Relaxed structures: CrCo2In

Superlattices of CrCo2In and CrCu2In were built with (001) interfaces. Each has n planes of Co and then n of Cu, and n was varied. Each stands free: its atoms and lattice relaxed, so the two kinds of layer share one in-plane lattice. The two pure crystals are given unstrained, in the same structure.

CrCo2In (Fm-3m), spin-polarized, relaxed in PBEsol (VASP):
{"group": "Fm-3m", "cell": {"a": 5.884}, "sites": [["Co", "8c", 0.25, 0.25, 0.25], ["Cr", "4a", 0, 0, 0], ["In", "4b", 0, 0, 0.5]]}

CrCo2In (Fm-3m), spin-polarized, relaxed in BEEF-vdW (VASP):
{"group": "Fm-3m", "cell": {"a": 5.996}, "sites": [["Co", "8c", 0.25, 0.25, 0.25], ["Cr", "4a", 0, 0, 0], ["In", "4b", 0, 0, 0.5]]}

CrCo2In (Fm-3m), spin-polarized, relaxed in WC (GPAW):
{"group": "Fm-3m", "cell": {"a": 5.901}, "sites": [["Co", "8c", 0.25, 0.25, 0.25], ["Cr", "4a", 0, 0, 0], ["In", "4b", 0, 0, 0.5]]}

CrCoCuIn (P4/nmm), 1 + 1 superlattice, spin-polarized, relaxed in BEEF-vdW (VASP):
{"group": "P4/nmm", "origin": 2, "cell": {"a": 4.36, "c": 6.134}, "sites": [["Co", "2a", 0.25, 0.75, 0], ["Cr", "2c", 0.25, 0.25, 0.2315], ["Cu", "2b", 0.25, 0.75, 0.5], ["In", "2c", 0.25, 0.25, 0.7541]]}

CrCoCuIn (P4/nmm), 1 + 1 superlattice, spin-polarized, relaxed in WC (GPAW):
{"group": "P4/nmm", "origin": 2, "cell": {"a": 4.149, "c": 6.314}, "sites": [["Co", "2a", 0.25, 0.75, 0], ["Cr", "2c", 0.25, 0.25, 0.2227], ["Cu", "2b", 0.25, 0.75, 0.5], ["In", "2c", 0.25, 0.25, 0.75]]}

CrCoCuIn (P4/nmm), 1 + 1 superlattice, spin-polarized, relaxed in r2SCAN (GPAW) (doubtful):
{"group": "P4/nmm", "origin": 2, "cell": {"a": 4.349, "c": 6.0}, "sites": [["Co", "2a", 0.25, 0.75, 0], ["Cr", "2c", 0.25, 0.25, 0.2366], ["Cu", "2b", 0.25, 0.75, 0.5], ["In", "2c", 0.25, 0.25, 0.7546]]}

CrCu2In (Fm-3m), spin-polarized, relaxed in PBEsol (VASP):
{"group": "Fm-3m", "cell": {"a": 6.111}, "sites": [["Cr", "4a", 0, 0, 0], ["Cu", "8c", 0.25, 0.25, 0.25], ["In", "4b", 0, 0, 0.5]]}

CrCu2In (Fm-3m), spin-polarized, relaxed in WC (GPAW):
{"group": "Fm-3m", "cell": {"a": 6.118}, "sites": [["Cr", "4a", 0, 0, 0], ["Cu", "8c", 0.25, 0.25, 0.25], ["In", "4b", 0, 0, 0.5]]}
